Relaxed structures: Sr3ZnIn

Films of Sr3ZnIn were cut with (001) or (010) faces. Each has the bulk's composition, and bare surfaces. Indices refer to the conventional cell of the ordered crystal (Cmcm). On the tetragonal axes of the simpler crystal in which Zn and In aren't told apart, (001) is of the type {110} and (010) is of the type {001}. The in-plane lattice was held at the bulk's, and all atoms relaxed.

Sr3ZnIn (Cmcm), relaxed in PBEsol:
{"group": "Cmcm", "cell": {"a": 5.645, "b": 21.649, "c": 5.638}, "sites": [["In", "4c", 0, 0.1595, 0.25], ["Sr", "4c", 0, 0.0746, 0.75], ["Sr", "4c", 0, 0.2494, 0.75], ["Sr", "4c", 0, 0.4239, 0.75], ["Zn", "4c", 0, 0.3395, 0.25]]}

The (001) surface of Sr3ZnIn (Cmcm), 8.5 Å film, relaxed in PBEsol:
15
Lattice="11.1866 0 0 -1.4243 5.4623 0 0 0 18.6381" pbc="T T F"
In 3.348 0.873 6.513
Sr 0.878 3.146 6.489
Sr 4.517 4.095 6.508
Sr 8.245 5.067 6.498
Zn 7.109 1.854 6.762
Sr 1.52 0.396 9.319
Sr 5.156 1.344 9.319
Sr 8.976 2.34 9.319
Zn 2.603 3.596 9.319
In 6.435 4.595 9.319
Zn 7.109 1.854 11.876
In 3.348 0.873 12.125
Sr 0.878 3.146 12.149
Sr 4.517 4.095 12.131
Sr 8.245 5.067 12.14

The (010) surface of Sr3ZnIn (Cmcm), 10.8 Å film, relaxed in PBEsol:
10
Lattice="5.6381 0 0 0 5.6449 0 0 0 20.5951" pbc="T T F"
Sr 1.41 0 6.539
Sr 4.229 2.822 6.54
In 4.229 0 8.319
Zn 1.41 2.822 8.315
Sr 1.41 0 10.298
Sr 4.229 2.822 10.297
Zn 4.229 0 12.28
In 1.41 2.822 12.276
Sr 1.41 0 14.055
Sr 4.229 2.822 14.056
